CrTi6C4Al (P-6m2)

This crystal was built from CrTi6C4Si (P-6m2; itself made from Ti3C2Si by substitution) by replacing Si by Al.

Method
The geometry is from PBE (VASP, 520 eV cutoff) under symmetry constraints. Values from the machine-learned potential PET-OMat-S follow a separate relaxation.

Computing times, on virtual CPUs of a shared server
Method | k-points | One run
PBE (VASP) | 13×13×2 | 3.9 min on 8 CPUs
PET-OMat-S | n/a | under 1 s on 1 CPU
One run is the wall time to compute the 12-atom cell from scratch, at fixed geometry with those k-points, plus any analysis of its bands, orbitals and charges, which differs between methods.

The density of states is a broadened average over interpolated bands, and can be 20% or more from the value at the Fermi level itself. The formation energy's elemental references include diamond-cubic C. The spins were started parallel, and another order may lie lower.

Structure
Hexagonal, P-6m2 (No. 187), with a = 3.060 Å, c = 18.524 Å
C 2h (1/3, 2/3, 0.1778), 2i (2/3, 1/3, 0.3175)
Al 1b (0, 0, 1/2)
Ti 2i (2/3, 1/3, 0.1171), 2h (1/3, 2/3, 0.3759), 2g (0, 0, 0.2471)
Cr 1a (0, 0, 0)

Properties
Property | PBE | PET-OMat-S
Formation energy (eV/atom) | −0.657 | −0.655
Spin moment per atom (μB) | 0.18 | n/a
Volume per atom (Å³) | 12.51 | 12.42
Bulk modulus (GPa) | n/a | 181
Density of states within 0.4 eV of E_F (states/eV per atom) | 0.45 | n/a

It has no band gap in PBE, and the states at the Fermi level are mainly Ti d.

Stability
At 0 K, PET-OMat-S finds no imaginary vibration in a supercell of 48 atoms.